Relaxed structures: Cu2InGaS4

In Cu2InGaS4, every In atom was replaced by Sc, Y or Tl. Each began in the structure of Cu2InGaS4, and the atoms and the lattice relaxed within its symmetry.

Cu2InGaS4 (I-4), relaxed in LDA (GPAW):
{"group": "I-4", "cell": {"a": 5.334, "c": 10.701}, "sites": [["Cu", "2a", 0, 0, 0], ["Cu", "2d", 0, 0.5, 0.75], ["Ga", "2c", 0, 0.5, 0.25], ["In", "2b", 0, 0, 0.5], ["S", "8g", 0.23, 0.7636, 0.8693]]}

Cu2ScGaS4 (I-4), relaxed in LDA (GPAW):
{"group": "I-4", "cell": {"a": 5.267, "c": 10.861}, "sites": [["Cu", "2a", 0, 0, 0], ["Cu", "2d", 0, 0.5, 0.75], ["Ga", "2c", 0, 0.5, 0.25], ["S", "8g", 0.2341, 0.7614, 0.87], ["Sc", "2b", 0, 0, 0.5]]}

Cu2ScGaS4 (I-4), relaxed in MS0 (VASP):
{"group": "I-4", "cell": {"a": 5.376, "c": 11.0}, "sites": [["Cu", "2a", 0, 0, 0], ["Cu", "2d", 0, 0.5, 0.75], ["Ga", "2c", 0, 0.5, 0.25], ["S", "8g", 0.2344, 0.2387, 0.1315], ["Sc", "2b", 0, 0, 0.5]]}

Cu2ScGaS4 (I-4), relaxed in HSE06 (VASP):
{"group": "I-4", "cell": {"a": 5.398, "c": 11.028}, "sites": [["Cu", "2a", 0, 0, 0], ["Cu", "2d", 0, 0.5, 0.75], ["Ga", "2c", 0, 0.5, 0.25], ["S", "8g", 0.2357, 0.2452, 0.131], ["Sc", "2b", 0, 0, 0.5]]}

Cu2ScGaS4 (I-4), relaxed in WC (SIESTA):
{"group": "I-4", "cell": {"a": 5.333, "c": 11.006}, "sites": [["Cu", "2a", 0, 0, 0], ["Cu", "2d", 0, 0.5, 0.75], ["Ga", "2c", 0, 0.5, 0.25], ["S", "8g", 0.2373, 0.7616, 0.8699], ["Sc", "2b", 0, 0, 0.5]]}

Cu2YGaS4 (I-4), relaxed in r2SCAN (our DFT code):
{"group": "I-4", "cell": {"a": 5.43, "c": 11.288}, "sites": [["Cu", "2a", 0, 0, 0], ["Cu", "2d", 0, 0.5, 0.75], ["Ga", "2c", 0, 0.5, 0.25], ["S", "8g", 0.2232, 0.2294, 0.1362], ["Y", "2b", 0, 0, 0.5]]}

Cu2YGaS4 (I-4), relaxed in PBEsol (our DFT code):
{"group": "I-4", "cell": {"a": 5.372, "c": 11.233}, "sites": [["Cu", "2a", 0, 0, 0], ["Cu", "2d", 0, 0.5, 0.75], ["Ga", "2c", 0, 0.5, 0.25], ["S", "8g", 0.2245, 0.2254, 0.136], ["Y", "2b", 0, 0, 0.5]]}

Cu2YGaS4 (I-4), relaxed in LDA (GPAW):
{"group": "I-4", "cell": {"a": 5.33, "c": 11.153}, "sites": [["Cu", "2a", 0, 0, 0], ["Cu", "2d", 0, 0.5, 0.75], ["Ga", "2c", 0, 0.5, 0.25], ["S", "8g", 0.2233, 0.7739, 0.8646], ["Y", "2b", 0, 0, 0.5]]}

Cu2YGaS4 (I-4), relaxed in MS0 (VASP):
{"group": "I-4", "cell": {"a": 5.431, "c": 11.32}, "sites": [["Cu", "2a", 0, 0, 0], ["Cu", "2d", 0, 0.5, 0.75], ["Ga", "2c", 0, 0.5, 0.25], ["S", "8g", 0.2234, 0.2294, 0.1362], ["Y", "2b", 0, 0, 0.5]]}

Cu2YGaS4 (I-4), relaxed in HSE06 (VASP):
{"group": "I-4", "cell": {"a": 5.464, "c": 11.332}, "sites": [["Cu", "2a", 0, 0, 0], ["Cu", "2d", 0, 0.5, 0.75], ["Ga", "2c", 0, 0.5, 0.25], ["S", "8g", 0.2233, 0.2352, 0.136], ["Y", "2b", 0, 0, 0.5]]}

Cu2YGaS4 (I-4), relaxed in WC (SIESTA):
{"group": "I-4", "cell": {"a": 5.401, "c": 11.3}, "sites": [["Cu", "2a", 0, 0, 0], ["Cu", "2d", 0, 0.5, 0.75], ["Ga", "2c", 0, 0.5, 0.25], ["S", "8g", 0.2259, 0.2266, 0.1353], ["Y", "2b", 0, 0, 0.5]]}

Cu2TlGaS4 (I-4), relaxed in r2SCAN (our DFT code):
{"group": "I-4", "cell": {"a": 5.458, "c": 10.94}, "sites": [["Cu", "2a", 0, 0, 0], ["Cu", "2d", 0, 0.5, 0.75], ["Ga", "2c", 0, 0.5, 0.25], ["S", "8g", 0.2271, 0.2283, 0.1345], ["Tl", "2b", 0, 0, 0.5]]}

Cu2TlGaS4 (I-4), relaxed in PBEsol (our DFT code):
{"group": "I-4", "cell": {"a": 5.415, "c": 10.885}, "sites": [["Cu", "2a", 0, 0, 0], ["Cu", "2d", 0, 0.5, 0.75], ["Ga", "2c", 0, 0.5, 0.25], ["S", "8g", 0.224, 0.7719, 0.8657], ["Tl", "2b", 0, 0, 0.5]]}

Cu2TlGaS4 (I-4), relaxed in LDA (GPAW):
{"group": "I-4", "cell": {"a": 5.371, "c": 10.79}, "sites": [["Cu", "2a", 0, 0, 0], ["Cu", "2d", 0, 0.5, 0.75], ["Ga", "2c", 0, 0.5, 0.25], ["S", "8g", 0.223, 0.7697, 0.8666], ["Tl", "2b", 0, 0, 0.5]]}

Cu2TlGaS4 (I-4), relaxed in MS0 (VASP):
{"group": "I-4", "cell": {"a": 5.462, "c": 10.934}, "sites": [["Cu", "2a", 0, 0, 0], ["Cu", "2d", 0, 0.5, 0.75], ["Ga", "2c", 0, 0.5, 0.25], ["S", "8g", 0.2279, 0.2288, 0.1342], ["Tl", "2b", 0, 0, 0.5]]}

Cu2TlGaS4 (I-4), relaxed in HSE06 (VASP):
{"group": "I-4", "cell": {"a": 5.481, "c": 10.96}, "sites": [["Cu", "2a", 0, 0, 0], ["Cu", "2d", 0, 0.5, 0.75], ["Ga", "2c", 0, 0.5, 0.25], ["S", "8g", 0.2291, 0.2366, 0.1336], ["Tl", "2b", 0, 0, 0.5]]}

Cu2TlGaS4 (I-4), relaxed in WC (SIESTA):
{"group": "I-4", "cell": {"a": 5.45, "c": 10.994}, "sites": [["Cu", "2a", 0, 0, 0], ["Cu", "2d", 0, 0.5, 0.75], ["Ga", "2c", 0, 0.5, 0.25], ["S", "8g", 0.2237, 0.7721, 0.8656], ["Tl", "2b", 0, 0, 0.5]]}

Cu2YGaS4 (I-4), held on the lattice of Cu2InGaS4, relaxed in r2SCAN (our DFT code):
{"group": "I-4", "cell": {"a": 5.416, "c": 10.841}, "sites": [["Cu", "2a", 0, 0, 0], ["Cu", "2d", 0, 0.5, 0.75], ["Ga", "2c", 0, 0.5, 0.25], ["S", "8g", 0.2225, 0.227, 0.1364], ["Y", "2b", 0, 0, 0.5]]}

Cu2YGaS4 (I-4), held on the lattice of Cu2InGaS4, relaxed in PBEsol (our DFT code):
{"group": "I-4", "cell": {"a": 5.376, "c": 10.785}, "sites": [["Cu", "2a", 0, 0, 0], ["Cu", "2d", 0, 0.5, 0.75], ["Ga", "2c", 0, 0.5, 0.25], ["S", "8g", 0.2237, 0.2238, 0.1361], ["Y", "2b", 0, 0, 0.5]]}

Cu2YGaS4 (I-4), held on the lattice of Cu2InGaS4, relaxed in LDA (GPAW):
{"group": "I-4", "cell": {"a": 5.334, "c": 10.701}, "sites": [["Cu", "2a", 0, 0, 0], ["Cu", "2d", 0, 0.5, 0.75], ["Ga", "2c", 0, 0.5, 0.25], ["S", "8g", 0.2218, 0.7745, 0.8646], ["Y", "2b", 0, 0, 0.5]]}

Cu2YGaS4 (I-4), held on the lattice of Cu2InGaS4, relaxed in MS0 (VASP):
{"group": "I-4", "cell": {"a": 5.42, "c": 10.865}, "sites": [["Cu", "2a", 0, 0, 0], ["Cu", "2d", 0, 0.5, 0.75], ["Ga", "2c", 0, 0.5, 0.25], ["S", "8g", 0.2224, 0.2273, 0.1364], ["Y", "2b", 0, 0, 0.5]]}

Cu2YGaS4 (I-4), held on the lattice of Cu2InGaS4, relaxed in HSE06 (VASP):
{"group": "I-4", "cell": {"a": 5.459, "c": 10.884}, "sites": [["Cu", "2a", 0, 0, 0], ["Cu", "2d", 0, 0.5, 0.75], ["Ga", "2c", 0, 0.5, 0.25], ["S", "8g", 0.2226, 0.2324, 0.1361], ["Y", "2b", 0, 0, 0.5]]}

Cu2YGaS4 (I-4), held on the lattice of Cu2InGaS4, relaxed in WC (SIESTA):
{"group": "I-4", "cell": {"a": 5.408, "c": 10.881}, "sites": [["Cu", "2a", 0, 0, 0], ["Cu", "2d", 0, 0.5, 0.75], ["Ga", "2c", 0, 0.5, 0.25], ["S", "8g", 0.2252, 0.2253, 0.1355], ["Y", "2b", 0, 0, 0.5]]}
